Relaxed structures: Pb4S2SeTe

In Pb4S2SeTe, one Te atom in 4 was replaced by Sb or I. All runs used one cell of 32 atoms, in which the atoms and the lattice relaxed.

Sb substituting for Te in Pb4S2SeTe (P4mm), 1 in 4, spin-polarized, relaxed in r2SCAN (VASP):
{"group": "I4mm", "cell": {"a": 8.708, "c": 25.057}, "sites": [["Pb", "2a", 0, 0, 0.0071], ["Pb", "2a", 0, 0, 0.2444], ["Pb", "2a", 0, 0, 0.5024], ["Pb", "2a", 0, 0, 0.7416], ["Pb", "4b", 0, 0.5, 0.0066], ["Pb", "4b", 0, 0.5, 0.2421], ["Pb", "8c", 0.2468, 0.2468, 0.3618], ["Pb", "8c", 0.25, 0.25, 0.6241], ["S", "2a", 0, 0, 0.1277], ["S", "2a", 0, 0, 0.6298], ["S", "4b", 0, 0.5, 0.1296], ["S", "8c", 0.25, 0.25, 0.2499], ["Sb", "2a", 0, 0, 0.3773], ["Se", "8c", 0.2499, 0.2499, 0.008], ["Te", "2a", 0, 0, 0.878], ["Te", "4b", 0, 0.5, 0.38]]}

Sb substituting for Te in Pb4S2SeTe (P4mm), 1 in 4, spin-polarized, relaxed in PBEsol (VASP):
{"group": "I4mm", "cell": {"a": 8.602, "c": 24.559}, "sites": [["Pb", "2a", 0, 0, 0.0076], ["Pb", "2a", 0, 0, 0.2462], ["Pb", "2a", 0, 0, 0.5047], ["Pb", "2a", 0, 0, 0.7432], ["Pb", "4b", 0, 0.5, 0.0075], ["Pb", "4b", 0, 0.5, 0.2436], ["Pb", "8c", 0.2466, 0.2466, 0.3638], ["Pb", "8c", 0.2498, 0.2498, 0.1245], ["S", "2a", 0, 0, 0.1273], ["S", "2a", 0, 0, 0.6284], ["S", "4b", 0, 0.5, 0.1282], ["S", "8c", 0.2498, 0.2498, 0.7491], ["Sb", "2a", 0, 0, 0.3782], ["Se", "8c", 0.2498, 0.2498, 0.0051], ["Te", "2a", 0, 0, 0.8778], ["Te", "4b", 0, 0.5, 0.3788]]}

I substituting for Te in Pb4S2SeTe (P4mm), 1 in 4, relaxed in r2SCAN (VASP):
{"group": "I4mm", "cell": {"a": 8.764, "c": 25.131}, "sites": [["I", "2a", 0, 0, 0.383], ["Pb", "2a", 0, 0, 0.0098], ["Pb", "2a", 0, 0, 0.2392], ["Pb", "2a", 0, 0, 0.5159], ["Pb", "2a", 0, 0, 0.7415], ["Pb", "4b", 0, 0.5, 0.0074], ["Pb", "4b", 0, 0.5, 0.2407], ["Pb", "8c", 0.2441, 0.2441, 0.8595], ["Pb", "8c", 0.2494, 0.2494, 0.124], ["S", "2a", 0, 0, 0.1295], ["S", "2a", 0, 0, 0.6291], ["S", "4b", 0, 0.5, 0.1284], ["S", "8c", 0.2492, 0.2492, 0.749], ["Se", "8c", 0.2498, 0.2498, 0.5074], ["Te", "2a", 0, 0, 0.8804], ["Te", "4b", 0, 0.5, 0.3793]]}

I substituting for Te in Pb4S2SeTe (P4mm), 1 in 4, relaxed in PBEsol (VASP):
{"group": "I4mm", "cell": {"a": 8.657, "c": 24.575}, "sites": [["I", "2a", 0, 0, 0.3812], ["Pb", "2a", 0, 0, 0.0097], ["Pb", "2a", 0, 0, 0.2404], ["Pb", "2a", 0, 0, 0.5145], ["Pb", "2a", 0, 0, 0.7436], ["Pb", "4b", 0, 0.5, 0.008], ["Pb", "4b", 0, 0.5, 0.2428], ["Pb", "8c", 0.2447, 0.2447, 0.8628], ["Pb", "8c", 0.2498, 0.2498, 0.1245], ["S", "2a", 0, 0, 0.1285], ["S", "2a", 0, 0, 0.6287], ["S", "4b", 0, 0.5, 0.1274], ["S", "8c", 0.2497, 0.2497, 0.7489], ["Se", "8c", 0.2497, 0.2497, 0.5038], ["Te", "2a", 0, 0, 0.88], ["Te", "4b", 0, 0.5, 0.3784]]}
